Relaxed structures: Ga4TeSeS2

Biaxial strain was applied to Ga4TeSeS2 in the (0001) plane. Positive strain is tensile. The atoms and the rest of the lattice relaxed, so that the only stress is the imposed one.

Ga4TeSeS2 (P3m1), -1.6% biaxial strain in the (0001) plane, relaxed in PBE+D3(BJ) (GPAW):
{"group": "P3m1", "cell": {"a": 3.714, "c": 15.975}, "sites": [["Ga", "1a", 0, 0, 0.6594], ["Ga", "1a", 0, 0, 0.8123], ["Ga", "1c", "2/3", "1/3", 0.1838], ["Ga", "1c", "2/3", "1/3", 0.3374], ["S", "1a", 0, 0, 0.4026], ["S", "1c", "2/3", "1/3", 0.5938], ["Se", "1a", 0, 0, 0.1074], ["Te", "1c", "2/3", "1/3", 0.9033]]}

Ga4TeSeS2 (P3m1), -0.8% biaxial strain in the (0001) plane, relaxed in PBE+D3(BJ) (GPAW):
{"group": "P3m1", "cell": {"a": 3.744, "c": 15.904}, "sites": [["Ga", "1a", 0, 0, 0.6589], ["Ga", "1a", 0, 0, 0.8125], ["Ga", "1c", "2/3", "1/3", 0.1836], ["Ga", "1c", "2/3", "1/3", 0.3379], ["S", "1a", 0, 0, 0.4024], ["S", "1c", "2/3", "1/3", 0.5939], ["Se", "1a", 0, 0, 0.1078], ["Te", "1c", "2/3", "1/3", 0.903]]}

Ga4TeSeS2 (P3m1), +0.8% biaxial strain in the (0001) plane, relaxed in PBE+D3(BJ) (GPAW):
{"group": "P3m1", "cell": {"a": 3.805, "c": 15.755}, "sites": [["Ga", "1a", 0, 0, 0.6577], ["Ga", "1a", 0, 0, 0.813], ["Ga", "1c", "2/3", "1/3", 0.1831], ["Ga", "1c", "2/3", "1/3", 0.3391], ["S", "1a", 0, 0, 0.4021], ["S", "1c", "2/3", "1/3", 0.5942], ["Se", "1a", 0, 0, 0.1085], ["Te", "1c", "2/3", "1/3", 0.9024]]}

Ga4TeSeS2 (P3m1), +1.6% biaxial strain in the (0001) plane, relaxed in PBE+D3(BJ) (GPAW):
{"group": "P3m1", "cell": {"a": 3.835, "c": 15.676}, "sites": [["Ga", "1a", 0, 0, 0.657], ["Ga", "1a", 0, 0, 0.8132], ["Ga", "1c", "2/3", "1/3", 0.1829], ["Ga", "1c", "2/3", "1/3", 0.3398], ["S", "1a", 0, 0, 0.402], ["S", "1c", "2/3", "1/3", 0.5942], ["Se", "1a", 0, 0, 0.1088], ["Te", "1c", "2/3", "1/3", 0.9021]]}

Ga4TeSeS2 (P3m1), +1.6% biaxial strain in the (0001) plane, other dimensions held, relaxed in PBE+D3(BJ) (GPAW):
{"group": "P3m1", "cell": {"a": 3.835, "c": 15.831}, "sites": [["Ga", "1a", 0, 0, 0.658], ["Ga", "1a", 0, 0, 0.8129], ["Ga", "1c", "2/3", "1/3", 0.1833], ["Ga", "1c", "2/3", "1/3", 0.3388], ["S", "1a", 0, 0, 0.4007], ["S", "1c", "2/3", "1/3", 0.5956], ["Se", "1a", 0, 0, 0.1097], ["Te", "1c", "2/3", "1/3", 0.9011]]}
